NaNiMnO4 (Imma)

The starting structure is that of LiNiMnO4 (Imma), with Li replaced by Na.

VASP relaxed the atoms and the lattice in PBE+U, with PBE PAW potentials (O, Na_pv, Mn_pv, Ni_pv), a 520 eV cutoff, Gaussian smearing of 0.05 eV, U = 3.9 eV on Mn d, U = 6.2 eV on Ni d and 5×5×5 k-points along the computed cell's own vectors. r2SCAN was run once at that geometry, with no U, from the same starting spins. The spins are collinear and spin–orbit coupling is left out, so no moment has an orbital part. An atom's moment is the part within a sphere round it, so the atoms' moments needn't add up to the cell's. In a test, such moments on V to Ni lay typically 0.2 to 0.4 μB from measured ordered moments. In a test, a search of spin orders like the one below ended with antiparallel spins for three in four known antiferromagnets, and with parallel ones for seven in eight ferromagnets.

Computing times, on virtual CPUs of a shared Intel Xeon server
Method | k-points | Work | Runs | Total CPU time
PBE+U (VASP) | 5×5×5 | 1 cell of 14 atoms, relaxed | 12 | 11 h
r2SCAN (VASP) | 5×5×5 | 1 cell of 14 atoms, fixed geometry | 1 | 26 min
A total includes any relaxation, mostly from another method's geometry, and further runs for band edges, spin states, other properties or references, whose cells and meshes can differ.

In a metal, r2SCAN tends to overstate moments. The PBE+U formation energy is against the pure elements, each relaxed by the same method but with no U on Mn or Ni. It includes the fitted corrections of Wang et al. (2021) that the Materials Project uses: −0.687 eV for each O, −1.668 eV for each Mn and −2.541 eV for each Ni. In a test on known compounds, such values lay typically 0.05 eV per atom from measured enthalpies, and over 0.18 in one case of ten. It doesn't show whether the crystal is stable against other compounds.

The crystal is orthorhombic (Imma). Its 14-atom cell in JSON:
{"lattice_angstrom": [[-3.0422, 2.9445, 4.4139], [3.0422, -2.9445, 4.4139], [3.0422, 2.9445, -4.4139]], "species": ["O", "O", "O", "O", "O", "O", "O", "O", "Na", "Na", "Mn", "Mn", "Ni", "Ni"], "fractional": [[0.7563, 0.2999, 0.0436], [0.7581, 0.7194, 0.0388], [0.1806, 0.7194, 0.4612], [0.7563, 0.7126, 0.4564], [0.2437, 0.2874, 0.5436], [0.2419, 0.2806, 0.9612], [0.8194, 0.2806, 0.5388], [0.2437, 0.7001, 0.9564], [0.6211, 0.8711, 0.75], [0.3789, 0.1289, 0.25], [0.5, 0.5, 0.0], [0.0, 0.5, 0.5], [0.0, 0.5, 0.0], [0.0, 0.0, 0.5]]}

Spin moments in μB, in the same order of atoms:
PBE+U: −0.05 −0.26 −0.26 −0.05 −0.05 −0.26 −0.26 −0.05 0.00 0.00 3.18 3.18 1.47 1.47
r2SCAN: 0.07 −0.10 −0.10 0.07 0.07 −0.10 −0.10 0.07 0.00 0.00 2.94 2.94 1.05 1.05

Property | Method and value
Net spin moment of the 14-atom cell | PBE+U gives 8.00 μB, r2SCAN gives 8.00 μB
Formation energy | PBE+U gives −1.584 eV/atom
Volume | PBE+U gives 11.30 Å³ per atom

In PBE+U the state given has parallel spins, and no gap or one of under 0.1 eV. Its spins started with sizes of 5 μB on Mn and 1 μB on Ni. The crystal was first relaxed from a start with parallel spins, and two other patterns of signs were then tried at that geometry. The first state is the one given. The nearest other had antiparallel spins that cancel, and lay 26 meV per atom of Mn or Ni above it. An order that wasn't tried may lie lower. The relaxation kept the symmetry of the atoms and their starting spins. Any distortions of under 0.02 Å were then averaged out.